Relaxed structures: VRh

In VRh, every V atom was replaced by Mn, Zr, Hf or Ta. Each began in the structure of VRh, and the atoms and the lattice relaxed within its symmetry.

VRh (P4/mmm), unstable to distortion according to a learned potential, relaxed in PBEsol (VASP):
{"group": "P4/mmm", "cell": {"a": 2.701, "c": 3.617}, "sites": [["Rh", "1d", 0.5, 0.5, 0.5], ["V", "1a", 0, 0, 0]]}

VRh (P4/mmm), unstable to distortion according to a learned potential, relaxed in BEEF-vdW (VASP):
{"group": "P4/mmm", "cell": {"a": 2.742, "c": 3.67}, "sites": [["Rh", "1d", 0.5, 0.5, 0.5], ["V", "1a", 0, 0, 0]]}

MnRh (Pm-3m), spin-polarized, relaxed in BEEF-vdW (VASP):
{"group": "Pm-3m", "cell": {"a": 3.05}, "sites": [["Mn", "1a", 0, 0, 0], ["Rh", "1b", 0.5, 0.5, 0.5]]}

TaRh (P4/mmm), relaxed in PBEsol (VASP):
{"group": "P4/mmm", "cell": {"a": 2.84, "c": 3.816}, "sites": [["Rh", "1d", 0.5, 0.5, 0.5], ["Ta", "1a", 0, 0, 0]]}

TaRh (P4/mmm), relaxed in BEEF-vdW (VASP):
{"group": "P4/mmm", "cell": {"a": 2.882, "c": 3.866}, "sites": [["Rh", "1d", 0.5, 0.5, 0.5], ["Ta", "1a", 0, 0, 0]]}

MnRh (P4/mmm), held on the lattice of VRh, spin-polarized, relaxed in PBEsol (VASP):
{"group": "P4/mmm", "cell": {"a": 2.701, "c": 3.617}, "sites": [["Mn", "1a", 0, 0, 0], ["Rh", "1d", 0.5, 0.5, 0.5]]}

MnRh (P4/mmm), held on the lattice of VRh, spin-polarized, relaxed in BEEF-vdW (VASP):
{"group": "P4/mmm", "cell": {"a": 2.742, "c": 3.67}, "sites": [["Mn", "1a", 0, 0, 0], ["Rh", "1d", 0.5, 0.5, 0.5]]}
